Relaxed structures: OsGe

In OsGe, a fraction x of the Ge atoms was replaced by Si. Every composition used one cell of 8 atoms with 4 of these sites, and the atoms and the lattice relaxed.

OsGe (P213), relaxed in HSE06 (VASP):
{"group": "P2_13", "cell": {"a": 4.887}, "sites": [["Ge", "4a", 0.1649, 0.8351, 0.3351], ["Os", "4a", 0.1223, 0.6223, 0.8777]]}

OsGe (P213), relaxed in TPSS (VASP):
{"group": "P2_13", "cell": {"a": 4.878}, "sites": [["Ge", "4a", 0.163, 0.837, 0.337], ["Os", "4a", 0.1269, 0.6269, 0.8731]]}

OsGe (P213), relaxed in TM (VASP):
{"group": "P2_13", "cell": {"a": 4.868}, "sites": [["Ge", "4a", 0.1634, 0.8366, 0.3366], ["Os", "4a", 0.1273, 0.6273, 0.8727]]}

Os4SiGe3 (R3), relaxed in PBEsol (VASP):
{"group": "R3", "cell": {"a": 6.898, "c": 8.328}, "sites": [["Ge", "9b", 0.0523, 0.7753, 0.1128], ["Os", "3a", 0, 0, 0.3787], ["Os", "9b", 0.0855, 0.4184, 0.539], ["Si", "3a", 0, 0, 0.6661]]}

Os4SiGe3 (R3), relaxed in r2SCAN (VASP):
{"group": "R3", "cell": {"a": 6.927, "c": 8.359}, "sites": [["Ge", "9b", 0.0539, 0.776, 0.1123], ["Os", "3a", 0, 0, 0.3813], ["Os", "9b", 0.003, 0.2493, 0.8714], ["Si", "3a", 0, 0, 0.6675]]}

Os2SiGe (P21), relaxed in PBEsol (VASP):
{"group": "P2_1", "cell": {"a": 4.802, "b": 4.819, "c": 4.841, "beta": 91.07}, "sites": [["Ge", "2a", 0.3354, 0.3392, 0.4138], ["Os", "2a", 0.1234, 0.8755, 0.3693], ["Os", "2a", 0.3728, 0.121, 0.879], ["Si", "2a", 0.1631, 0.6644, 0.9189]]}

Os2SiGe (P21), relaxed in r2SCAN (VASP):
{"group": "P2_1", "cell": {"a": 4.819, "b": 4.833, "c": 4.865, "beta": 91.11}, "sites": [["Ge", "2a", 0.3341, 0.3385, 0.4154], ["Os", "2a", 0.1213, 0.8781, 0.3662], ["Os", "2a", 0.3754, 0.1182, 0.8765], ["Si", "2a", 0.1644, 0.6653, 0.9205]]}

Os2SiGe (P21), relaxed in TPSS (VASP):
{"group": "P2_1", "cell": {"a": 4.799, "b": 4.818, "c": 4.84, "beta": 91.07}, "sites": [["Ge", "2a", 0.3365, 0.3405, 0.4125], ["Os", "2a", 0.1259, 0.873, 0.3722], ["Os", "2a", 0.3699, 0.1234, 0.8819], ["Si", "2a", 0.1615, 0.6631, 0.918]]}

Os4Si3Ge (R3), relaxed in HSE06 (VASP):
{"group": "R3", "cell": {"a": 6.732, "c": 8.367}, "sites": [["Ge", "3a", 0, 0, 0.8373], ["Os", "3a", 0, 0, 0.125], ["Os", "9b", 0.0846, 0.4126, 0.2906], ["Si", "9b", 0.1121, 0.7203, 0.0553]]}

Os4Si3Ge (R3), relaxed in TM (VASP):
{"group": "R3", "cell": {"a": 6.712, "c": 8.335}, "sites": [["Ge", "3a", 0, 0, 0.8373], ["Os", "3a", 0, 0, 0.1302], ["Os", "9b", 0.0021, 0.2527, 0.6223], ["Si", "9b", 0.1106, 0.717, 0.0552]]}

OsSi (P213), relaxed in HSE06 (VASP):
{"group": "P2_13", "cell": {"a": 4.747}, "sites": [["Os", "4a", 0.1234, 0.6234, 0.8766], ["Si", "4a", 0.1643, 0.8357, 0.3357]]}

OsSi (P213), relaxed in TM (VASP):
{"group": "P2_13", "cell": {"a": 4.73}, "sites": [["Os", "4a", 0.1295, 0.6295, 0.8705], ["Si", "4a", 0.1619, 0.8381, 0.3381]]}
